Relaxed structures: La12In3Al

In La12In3Al, every In atom was replaced by Zn or Pb. Each began in the structure of La12In3Al, and the atoms and the lattice relaxed within its symmetry.

La12In3Al (P4/mmm), relaxed in PBEsol:
{"group": "P4/mmm", "cell": {"a": 4.944, "c": 19.808}, "sites": [["Al", "1d", 0.5, 0.5, 0.5], ["In", "1c", 0.5, 0.5, 0], ["In", "2h", 0.5, 0.5, 0.2517], ["La", "1a", 0, 0, 0], ["La", "1b", 0, 0, 0.5], ["La", "2g", 0, 0, 0.2532], ["La", "4i", 0, 0.5, 0.1261], ["La", "4i", 0, 0.5, 0.3786]]}

La12In3Al (P4/mmm), relaxed in HSE06:
{"group": "P4/mmm", "cell": {"a": 5.077, "c": 20.322}, "sites": [["Al", "1d", 0.5, 0.5, 0.5], ["In", "1c", 0.5, 0.5, 0], ["In", "2h", 0.5, 0.5, 0.2517], ["La", "1a", 0, 0, 0], ["La", "1b", 0, 0, 0.5], ["La", "2g", 0, 0, 0.2534], ["La", "4i", 0, 0.5, 0.1262], ["La", "4i", 0, 0.5, 0.3789]]}

La12Zn3Al (P4/mmm), relaxed in PBEsol:
{"group": "P4/mmm", "cell": {"a": 4.861, "c": 19.387}, "sites": [["Al", "1d", 0.5, 0.5, 0.5], ["La", "1a", 0, 0, 0], ["La", "1b", 0, 0, 0.5], ["La", "2g", 0, 0, 0.2502], ["La", "4i", 0, 0.5, 0.1245], ["La", "4i", 0, 0.5, 0.3748], ["Zn", "1c", 0.5, 0.5, 0], ["Zn", "2h", 0.5, 0.5, 0.2474]]}

La12Zn3Al (P4/mmm), relaxed in HSE06:
{"group": "P4/mmm", "cell": {"a": 5.006, "c": 19.949}, "sites": [["Al", "1d", 0.5, 0.5, 0.5], ["La", "1a", 0, 0, 0], ["La", "1b", 0, 0, 0.5], ["La", "2g", 0, 0, 0.2503], ["La", "4i", 0, 0.5, 0.125], ["La", "4i", 0, 0.5, 0.3761], ["Zn", "1c", 0.5, 0.5, 0], ["Zn", "2h", 0.5, 0.5, 0.2479]]}

La12Pb3Al (P4/mmm), relaxed in PBEsol:
{"group": "P4/mmm", "cell": {"a": 4.955, "c": 19.916}, "sites": [["Al", "1d", 0.5, 0.5, 0.5], ["La", "1a", 0, 0, 0], ["La", "1b", 0, 0, 0.5], ["La", "2g", 0, 0, 0.2532], ["La", "4i", 0, 0.5, 0.126], ["La", "4i", 0, 0.5, 0.3789], ["Pb", "1c", 0.5, 0.5, 0], ["Pb", "2h", 0.5, 0.5, 0.2521]]}

La12Pb3Al (P4/mmm), relaxed in HSE06:
{"group": "P4/mmm", "cell": {"a": 5.071, "c": 20.313}, "sites": [["Al", "1d", 0.5, 0.5, 0.5], ["La", "1a", 0, 0, 0], ["La", "1b", 0, 0, 0.5], ["La", "2g", 0, 0, 0.2516], ["La", "4i", 0, 0.5, 0.1257], ["La", "4i", 0, 0.5, 0.3782], ["Pb", "1c", 0.5, 0.5, 0], ["Pb", "2h", 0.5, 0.5, 0.2519]]}
